Crystal record: Sn3Se4S2 (P-1)

This crystal was derived from SnS2 (P-3m1) by replacing 66.7% of the S by Se in an ordered pattern.

The geometry is from PBE+D3(BJ) (VASP, 450 eV cutoff) under symmetry constraints. Single-point runs followed with G0W0@PBE (VASP) and r2SCAN+D3(BJ) (VASP).

Computing times, on virtual CPUs of a shared server
Method | k-points | One run
PBE+D3(BJ) (VASP) | 5×5×5 | 3.4 min on 2 CPUs
r2SCAN+D3(BJ) (VASP) | 5×5×5 | 2 min on 4 CPUs
HSE06 (VASP) | 3×3×3 | 5.3 min on 4 CPUs
G0W0@PBE (VASP) | 2×2×2 | 8.8 min on 16 CPUs
One run is the wall time to compute the 9-atom cell from scratch, at fixed geometry with those k-points, plus any analysis of its bands, orbitals and charges, which differs between methods.

The G0W0@PBE k-mesh misses a band edge, which was reached by a step of 0.30 eV along the PBE+D3(BJ) bands. The formation energy's elemental references include the S8 molecule. In PBE+D3(BJ), the conduction edge lies off the points of symmetry and was only roughly located, which at times puts the electron mass 10% or more off. In PBE+D3(BJ), the valence edge lies off the points of symmetry and was only roughly located, which at times puts the hole mass 10% or more off.

The crystal is triclinic (P-1). Its primitive cell in fractional coordinates:
a, b, c = 6.551, 6.55, 7.045 Å; α, β, γ = 117.56°, 62.53°, 120.01°
Se 0.9125 0.7593 0.2698
Se 0.2447 0.4219 0.2702
Se 0.422 0.9115 0.7298
Se 0.7542 0.574 0.7302
S 0.585 0.08 0.2435
S 0.0816 0.2534 0.7565
Sn 0.9962 0.0035 0.9991
Sn 0.3333 0.6667 0
Sn 0.6704 0.3298 0.0009

Sn has 2 S at 2.59 to 2.61 and 4 Se at 2.71 to 2.74 Å.

Property | Method and value
Band gap (eV) | PBE+D3(BJ) gives 0.57, G0W0@PBE gives 1.05, r2SCAN+D3(BJ) gives 0.84
Formation energy (eV/atom) | PBE+D3(BJ) gives −0.419
Volume per atom (Å³) | PBE+D3(BJ) gives 24.60
Harmonic-mean electron mass (m_e) | PBE+D3(BJ) gives 0.297
Harmonic-mean hole mass (m_e) | PBE+D3(BJ) gives 0.59

In PBE+D3(BJ) the gap is indirect; the valence edge is mainly Se p; the conduction edge is mainly Sn s and Se p.

Its PBE+D3(BJ) energy of mixing from SnS2 and SnSe2 in the P-3m1 structure is +3 meV/atom.